Relaxed structures: Ba3V2O8

In Ba3V2O8, a fraction x of the Ba atoms was replaced by Sr. Every composition used one cell of 13 atoms with 3 of these sites, and the atoms and the lattice relaxed.

Ba3V2O8 (R-3m), relaxed in OFR2 (VASP):
{"group": "R-3m", "cell": {"a": 5.736, "c": 21.195}, "sites": [["Ba", "3a", 0, 0, 0], ["Ba", "6c", 0, 0, 0.2049], ["O", "6c", 0, 0, 0.3267], ["O", "18h", 0.0077, 0.5038, 0.232], ["V", "6c", 0, 0, 0.4071]]}

Ba3V2O8 (R-3m), relaxed in revTPSS (VASP):
{"group": "R-3m", "cell": {"a": 5.784, "c": 21.374}, "sites": [["Ba", "3a", 0, 0, 0], ["Ba", "6c", 0, 0, 0.2049], ["O", "6c", 0, 0, 0.3268], ["O", "18h", 0.0072, 0.5036, 0.2318], ["V", "6c", 0, 0, 0.4073]]}

Ba3V2O8 (R-3m), relaxed in revPBE0 (our DFT code):
{"group": "R-3m", "cell": {"a": 5.857, "c": 21.372}, "sites": [["Ba", "3a", 0, 0, 0], ["Ba", "6c", 0, 0, 0.2055], ["O", "6c", 0, 0, 0.3281], ["O", "18h", 0.0154, 0.5077, 0.2331], ["V", "6c", 0, 0, 0.4069]]}

Ba2SrV2O8 (R-3m), relaxed in AM05 (VASP):
{"group": "R-3m", "cell": {"a": 5.734, "c": 20.923}, "sites": [["Ba", "6c", 0, 0, 0.2034], ["O", "6c", 0, 0, 0.3233], ["O", "18h", 0.0062, 0.5031, 0.2356], ["Sr", "3a", 0, 0, 0], ["V", "6c", 0, 0, 0.404]]}

Ba2SrV2O8 (R-3m), relaxed in OFR2 (VASP):
{"group": "R-3m", "cell": {"a": 5.693, "c": 20.941}, "sites": [["Ba", "6c", 0, 0, 0.2032], ["O", "6c", 0, 0, 0.323], ["O", "18h", 0.0041, 0.5021, 0.2355], ["Sr", "3a", 0, 0, 0], ["V", "6c", 0, 0, 0.4038]]}

Ba2SrV2O8 (R-3m), relaxed in revTPSS (VASP):
{"group": "R-3m", "cell": {"a": 5.742, "c": 21.11}, "sites": [["Ba", "6c", 0, 0, 0.2032], ["O", "6c", 0, 0, 0.3231], ["O", "18h", 0.0036, 0.5018, 0.2352], ["Sr", "3a", 0, 0, 0], ["V", "6c", 0, 0, 0.4041]]}

Ba2SrV2O8 (R-3m), relaxed in revPBE0 (our DFT code):
{"group": "R-3m", "cell": {"a": 5.813, "c": 21.06}, "sites": [["Ba", "6c", 0, 0, 0.2038], ["O", "6c", 0, 0, 0.3243], ["O", "18h", 0.0116, 0.5058, 0.2364], ["Sr", "3a", 0, 0, 0], ["V", "6c", 0, 0, 0.4037]]}

BaSr2V2O8 (R3m), unstable to distortion according to a learned potential, relaxed in revTPSS (VASP):
{"group": "R3m", "cell": {"a": 5.691, "c": 20.69}, "sites": [["Ba", "3a", 0, 0, 0.2025], ["O", "3a", 0, 0, 0.3235], ["O", "3a", 0, 0, 0.6784], ["O", "9b", 0.0022, 0.5011, 0.233], ["O", "9b", 0.1669, 0.3338, 0.0995], ["Sr", "3a", 0, 0, 0.0004], ["Sr", "3a", 0, 0, 0.7968], ["V", "3a", 0, 0, 0.4058], ["V", "3a", 0, 0, 0.5953]]}

BaSr2V2O8 (R3m), unstable to distortion according to a learned potential, relaxed in revPBE0 (our DFT code):
{"group": "R3m", "cell": {"a": 5.756, "c": 20.612}, "sites": [["Ba", "3a", 0, 0, 0.2023], ["O", "3a", 0, 0, 0.3244], ["O", "3a", 0, 0, 0.6775], ["O", "9b", 0.0099, 0.505, 0.2345], ["O", "9b", 0.1708, 0.3415, 0.0983], ["Sr", "3a", 0, 0, 0.0003], ["Sr", "3a", 0, 0, 0.796], ["V", "3a", 0, 0, 0.4053], ["V", "3a", 0, 0, 0.5958]]}

Sr3V2O8 (R-3m), relaxed in OFR2 (VASP):
{"group": "R-3m", "cell": {"a": 5.575, "c": 20.1}, "sites": [["O", "6c", 0, 0, 0.3216], ["O", "18h", 0.0012, 0.5006, 0.7685], ["Sr", "3a", 0, 0, 0], ["Sr", "6c", 0, 0, 0.2022], ["V", "6c", 0, 0, 0.4062]]}

Sr3V2O8 (R-3m), relaxed in revTPSS (VASP):
{"group": "R-3m", "cell": {"a": 5.623, "c": 20.246}, "sites": [["O", "6c", 0, 0, 0.3215], ["O", "18h", 0.0015, 0.5008, 0.7686], ["Sr", "3a", 0, 0, 0], ["Sr", "6c", 0, 0, 0.202], ["V", "6c", 0, 0, 0.4062]]}

Sr3V2O8 (R-3m), relaxed in revPBE0 (our DFT code):
{"group": "R-3m", "cell": {"a": 5.687, "c": 20.105}, "sites": [["O", "6c", 0, 0, 0.3223], ["O", "18h", 0.006, 0.503, 0.2327], ["Sr", "3a", 0, 0, 0], ["Sr", "6c", 0, 0, 0.2017], ["V", "6c", 0, 0, 0.4058]]}
